Relaxed structures: Si7C

In Si7C, one C atom in 4 was replaced by Al or As. All runs used one cell of 32 atoms, in which the atoms and the lattice relaxed.

Al substituting for C in Si7C (R3), 1 in 4, relaxed in r2SCAN (VASP):
{"group": "R3", "cell": {"a": 8.972, "c": 22.635}, "sites": [["Al", "3a", 0, 0, 0.6772], ["C", "3a", 0, 0, 0.1744], ["C", "3a", 0, 0, 0.423], ["C", "3a", 0, 0, 0.9195], ["Si", "3a", 0, 0, 0.0903], ["Si", "3a", 0, 0, 0.3382], ["Si", "3a", 0, 0, 0.5712], ["Si", "3a", 0, 0, 0.835], ["Si", "9b", 0.0069, 0.2217, 0.4389], ["Si", "9b", 0.01, 0.2786, 0.6861], ["Si", "9b", 0.0288, 0.2348, 0.1886], ["Si", "9b", 0.0363, 0.236, 0.9345], ["Si", "9b", 0.0905, 0.6936, 0.9796], ["Si", "9b", 0.0967, 0.6962, 0.2266], ["Si", "9b", 0.1107, 0.7135, 0.4748], ["Si", "9b", 0.1117, 0.7161, 0.728]]}

Al substituting for C in Si7C (R3), 1 in 4, relaxed in PBE (VASP):
{"group": "R3", "cell": {"a": 8.973, "c": 22.695}, "sites": [["Al", "3a", 0, 0, 0.6804], ["C", "3a", 0, 0, 0.175], ["C", "3a", 0, 0, 0.4236], ["C", "3a", 0, 0, 0.9188], ["Si", "3a", 0, 0, 0.0908], ["Si", "3a", 0, 0, 0.3387], ["Si", "3a", 0, 0, 0.5731], ["Si", "3a", 0, 0, 0.8341], ["Si", "9b", 0.0008, 0.2177, 0.4391], ["Si", "9b", 0.0038, 0.2777, 0.6854], ["Si", "9b", 0.0302, 0.2343, 0.1888], ["Si", "9b", 0.0311, 0.2334, 0.933], ["Si", "9b", 0.0921, 0.6969, 0.98], ["Si", "9b", 0.0931, 0.6913, 0.2271], ["Si", "9b", 0.1125, 0.7164, 0.4739], ["Si", "9b", 0.1138, 0.7193, 0.7279]]}

As substituting for C in Si7C (R3), 1 in 4, relaxed in r2SCAN (VASP):
{"group": "R3", "cell": {"a": 8.964, "c": 22.649}, "sites": [["As", "3a", 0, 0, 0.6801], ["C", "3a", 0, 0, 0.1739], ["C", "3a", 0, 0, 0.4233], ["C", "3a", 0, 0, 0.9183], ["Si", "3a", 0, 0, 0.0901], ["Si", "3a", 0, 0, 0.3385], ["Si", "3a", 0, 0, 0.5763], ["Si", "3a", 0, 0, 0.8338], ["Si", "9b", 0.0078, 0.2231, 0.4387], ["Si", "9b", 0.0157, 0.2817, 0.6858], ["Si", "9b", 0.0264, 0.2337, 0.1878], ["Si", "9b", 0.0338, 0.2355, 0.9327], ["Si", "9b", 0.0945, 0.6979, 0.9796], ["Si", "9b", 0.0968, 0.6993, 0.227], ["Si", "9b", 0.1096, 0.7141, 0.4752], ["Si", "9b", 0.1099, 0.7114, 0.7286]]}

As substituting for C in Si7C (R3), 1 in 4, relaxed in PBE (VASP):
{"group": "R3", "cell": {"a": 8.969, "c": 22.734}, "sites": [["As", "3a", 0, 0, 0.6824], ["C", "3a", 0, 0, 0.1743], ["C", "3a", 0, 0, 0.424], ["C", "3a", 0, 0, 0.9178], ["Si", "3a", 0, 0, 0.0904], ["Si", "3a", 0, 0, 0.3392], ["Si", "3a", 0, 0, 0.5774], ["Si", "3a", 0, 0, 0.8332], ["Si", "9b", 0.0025, 0.2195, 0.4389], ["Si", "9b", 0.0085, 0.2808, 0.6847], ["Si", "9b", 0.0262, 0.2325, 0.1878], ["Si", "9b", 0.031, 0.2335, 0.9314], ["Si", "9b", 0.0946, 0.6965, 0.2275], ["Si", "9b", 0.0948, 0.6989, 0.9803], ["Si", "9b", 0.1106, 0.7162, 0.4747], ["Si", "9b", 0.1126, 0.7158, 0.7284]]}
